Relaxed structures: MgCd6S7

Biaxial strain was applied to MgCd6S7 in the (0001) plane. Positive strain is tensile. Indices refer to the conventional cell of the ordered crystal (R3m). The atoms and the rest of the lattice relaxed, so that the only stress is the imposed one.

MgCd6S7 (R3m), -0.75% biaxial strain in the (0001) plane, relaxed in HSE06 (VASP):
{"group": "R3m", "cell": {"a": 4.115, "c": 71.31}, "sites": [["Cd", "3a", 0, 0, 0.0943], ["Cd", "3a", 0, 0, 0.1906], ["Cd", "3a", 0, 0, 0.2869], ["Cd", "3a", 0, 0, 0.4758], ["Cd", "3a", 0, 0, 0.5721], ["Cd", "3a", 0, 0, 0.7127], ["Mg", "3a", 0, 0, 0.0003], ["S", "3a", 0, 0, 0.0586], ["S", "3a", 0, 0, 0.1548], ["S", "3a", 0, 0, 0.2512], ["S", "3a", 0, 0, 0.44], ["S", "3a", 0, 0, 0.5363], ["S", "3a", 0, 0, 0.677], ["S", "3a", 0, 0, 0.966]]}

MgCd6S7 (R3m), -0.75% biaxial strain in the (0001) plane, relaxed in PBEsol (VASP):
{"group": "R3m", "cell": {"a": 4.082, "c": 70.665}, "sites": [["Cd", "3a", 0, 0, 0.0944], ["Cd", "3a", 0, 0, 0.1906], ["Cd", "3a", 0, 0, 0.2867], ["Cd", "3a", 0, 0, 0.4758], ["Cd", "3a", 0, 0, 0.572], ["Cd", "3a", 0, 0, 0.7129], ["Mg", "3a", 0, 0, 0.0004], ["S", "3a", 0, 0, 0.0587], ["S", "3a", 0, 0, 0.1548], ["S", "3a", 0, 0, 0.251], ["S", "3a", 0, 0, 0.4401], ["S", "3a", 0, 0, 0.5363], ["S", "3a", 0, 0, 0.6772], ["S", "3a", 0, 0, 0.9658]]}

MgCd6S7 (R3m), -0.75% biaxial strain in the (0001) plane, relaxed in r2SCAN (VASP):
{"group": "R3m", "cell": {"a": 4.112, "c": 71.256}, "sites": [["Cd", "3a", 0, 0, 0.2873], ["Cd", "3a", 0, 0, 0.428], ["Cd", "3a", 0, 0, 0.5242], ["Cd", "3a", 0, 0, 0.7131], ["Cd", "3a", 0, 0, 0.8094], ["Cd", "3a", 0, 0, 0.9057], ["Mg", "3a", 0, 0, 0.9997], ["S", "3a", 0, 0, 0.0339], ["S", "3a", 0, 0, 0.323], ["S", "3a", 0, 0, 0.4637], ["S", "3a", 0, 0, 0.56], ["S", "3a", 0, 0, 0.7488], ["S", "3a", 0, 0, 0.8451], ["S", "3a", 0, 0, 0.9414]]}

MgCd6S7 (R3m), +0.75% biaxial strain in the (0001) plane, relaxed in HSE06 (VASP):
{"group": "R3m", "cell": {"a": 4.178, "c": 70.36}, "sites": [["Cd", "3a", 0, 0, 0.0946], ["Cd", "3a", 0, 0, 0.1909], ["Cd", "3a", 0, 0, 0.2872], ["Cd", "3a", 0, 0, 0.4761], ["Cd", "3a", 0, 0, 0.5724], ["Cd", "3a", 0, 0, 0.713], ["Mg", "3a", 0, 0, 0.0005], ["S", "3a", 0, 0, 0.0583], ["S", "3a", 0, 0, 0.1545], ["S", "3a", 0, 0, 0.2509], ["S", "3a", 0, 0, 0.4397], ["S", "3a", 0, 0, 0.536], ["S", "3a", 0, 0, 0.6767], ["S", "3a", 0, 0, 0.9657]]}

MgCd6S7 (R3m), +0.75% biaxial strain in the (0001) plane, relaxed in PBEsol (VASP):
{"group": "R3m", "cell": {"a": 4.144, "c": 69.665}, "sites": [["Cd", "3a", 0, 0, 0.2868], ["Cd", "3a", 0, 0, 0.4277], ["Cd", "3a", 0, 0, 0.5239], ["Cd", "3a", 0, 0, 0.7129], ["Cd", "3a", 0, 0, 0.8091], ["Cd", "3a", 0, 0, 0.9052], ["Mg", "3a", 0, 0, 0.9994], ["S", "3a", 0, 0, 0.0345], ["S", "3a", 0, 0, 0.3232], ["S", "3a", 0, 0, 0.4641], ["S", "3a", 0, 0, 0.5602], ["S", "3a", 0, 0, 0.7493], ["S", "3a", 0, 0, 0.8455], ["S", "3a", 0, 0, 0.9416]]}

MgCd6S7 (R3m), +0.75% biaxial strain in the (0001) plane, relaxed in r2SCAN (VASP):
{"group": "R3m", "cell": {"a": 4.174, "c": 70.261}, "sites": [["Cd", "3a", 0, 0, 0.0947], ["Cd", "3a", 0, 0, 0.1909], ["Cd", "3a", 0, 0, 0.2872], ["Cd", "3a", 0, 0, 0.4761], ["Cd", "3a", 0, 0, 0.5724], ["Cd", "3a", 0, 0, 0.713], ["Mg", "3a", 0, 0, 0.0006], ["S", "3a", 0, 0, 0.0583], ["S", "3a", 0, 0, 0.1545], ["S", "3a", 0, 0, 0.2509], ["S", "3a", 0, 0, 0.4397], ["S", "3a", 0, 0, 0.536], ["S", "3a", 0, 0, 0.6767], ["S", "3a", 0, 0, 0.9658]]}

MgCd6S7 (R3m), +1.5% biaxial strain in the (0001) plane, relaxed in HSE06 (VASP):
{"group": "R3m", "cell": {"a": 4.209, "c": 69.893}, "sites": [["Cd", "3a", 0, 0, 0.2869], ["Cd", "3a", 0, 0, 0.4275], ["Cd", "3a", 0, 0, 0.5238], ["Cd", "3a", 0, 0, 0.7126], ["Cd", "3a", 0, 0, 0.809], ["Cd", "3a", 0, 0, 0.9052], ["Mg", "3a", 0, 0, 0.9993], ["S", "3a", 0, 0, 0.0344], ["S", "3a", 0, 0, 0.3234], ["S", "3a", 0, 0, 0.4641], ["S", "3a", 0, 0, 0.5604], ["S", "3a", 0, 0, 0.7493], ["S", "3a", 0, 0, 0.8456], ["S", "3a", 0, 0, 0.9419]]}

MgCd6S7 (R3m), +1.5% biaxial strain in the (0001) plane, relaxed in PBEsol (VASP):
{"group": "R3m", "cell": {"a": 4.175, "c": 69.166}, "sites": [["Cd", "3a", 0, 0, 0.2867], ["Cd", "3a", 0, 0, 0.4275], ["Cd", "3a", 0, 0, 0.5237], ["Cd", "3a", 0, 0, 0.7128], ["Cd", "3a", 0, 0, 0.809], ["Cd", "3a", 0, 0, 0.9051], ["Mg", "3a", 0, 0, 0.9992], ["S", "3a", 0, 0, 0.0346], ["S", "3a", 0, 0, 0.3233], ["S", "3a", 0, 0, 0.4642], ["S", "3a", 0, 0, 0.5604], ["S", "3a", 0, 0, 0.7494], ["S", "3a", 0, 0, 0.8456], ["S", "3a", 0, 0, 0.9418]]}

MgCd6S7 (R3m), +1.5% biaxial strain in the (0001) plane, relaxed in r2SCAN (VASP):
{"group": "R3m", "cell": {"a": 4.205, "c": 69.763}, "sites": [["Cd", "3a", 0, 0, 0.0948], ["Cd", "3a", 0, 0, 0.1911], ["Cd", "3a", 0, 0, 0.2874], ["Cd", "3a", 0, 0, 0.4763], ["Cd", "3a", 0, 0, 0.5725], ["Cd", "3a", 0, 0, 0.7132], ["Mg", "3a", 0, 0, 0.0007], ["S", "3a", 0, 0, 0.0581], ["S", "3a", 0, 0, 0.1544], ["S", "3a", 0, 0, 0.2507], ["S", "3a", 0, 0, 0.4396], ["S", "3a", 0, 0, 0.5358], ["S", "3a", 0, 0, 0.6765], ["S", "3a", 0, 0, 0.9656]]}

MgCd6S7 (R3m), +1.5% biaxial strain in the (0001) plane, other dimensions held, relaxed in HSE06 (VASP):
{"group": "R3m", "cell": {"a": 4.209, "c": 70.817}, "sites": [["Cd", "3a", 0, 0, 0.2869], ["Cd", "3a", 0, 0, 0.4277], ["Cd", "3a", 0, 0, 0.5239], ["Cd", "3a", 0, 0, 0.7128], ["Cd", "3a", 0, 0, 0.8091], ["Cd", "3a", 0, 0, 0.9053], ["Mg", "3a", 0, 0, 0.9995], ["S", "3a", 0, 0, 0.0343], ["S", "3a", 0, 0, 0.3232], ["S", "3a", 0, 0, 0.464], ["S", "3a", 0, 0, 0.5602], ["S", "3a", 0, 0, 0.7492], ["S", "3a", 0, 0, 0.8455], ["S", "3a", 0, 0, 0.9417]]}

MgCd6S7 (R3m), +1.5% biaxial strain in the (0001) plane, other dimensions held, relaxed in PBEsol (VASP):
{"group": "R3m", "cell": {"a": 4.175, "c": 70.166}, "sites": [["Cd", "3a", 0, 0, 0.2868], ["Cd", "3a", 0, 0, 0.4277], ["Cd", "3a", 0, 0, 0.5238], ["Cd", "3a", 0, 0, 0.713], ["Cd", "3a", 0, 0, 0.8091], ["Cd", "3a", 0, 0, 0.9052], ["Mg", "3a", 0, 0, 0.9994], ["S", "3a", 0, 0, 0.0345], ["S", "3a", 0, 0, 0.3231], ["S", "3a", 0, 0, 0.4641], ["S", "3a", 0, 0, 0.5602], ["S", "3a", 0, 0, 0.7493], ["S", "3a", 0, 0, 0.8455], ["S", "3a", 0, 0, 0.9416]]}

MgCd6S7 (R3m), +1.5% biaxial strain in the (0001) plane, other dimensions held, relaxed in r2SCAN (VASP):
{"group": "R3m", "cell": {"a": 4.205, "c": 70.763}, "sites": [["Cd", "3a", 0, 0, 0.0947], ["Cd", "3a", 0, 0, 0.1909], ["Cd", "3a", 0, 0, 0.2872], ["Cd", "3a", 0, 0, 0.4761], ["Cd", "3a", 0, 0, 0.5723], ["Cd", "3a", 0, 0, 0.7131], ["Mg", "3a", 0, 0, 0.0006], ["S", "3a", 0, 0, 0.0583], ["S", "3a", 0, 0, 0.1545], ["S", "3a", 0, 0, 0.2508], ["S", "3a", 0, 0, 0.4398], ["S", "3a", 0, 0, 0.536], ["S", "3a", 0, 0, 0.6768], ["S", "3a", 0, 0, 0.9657]]}
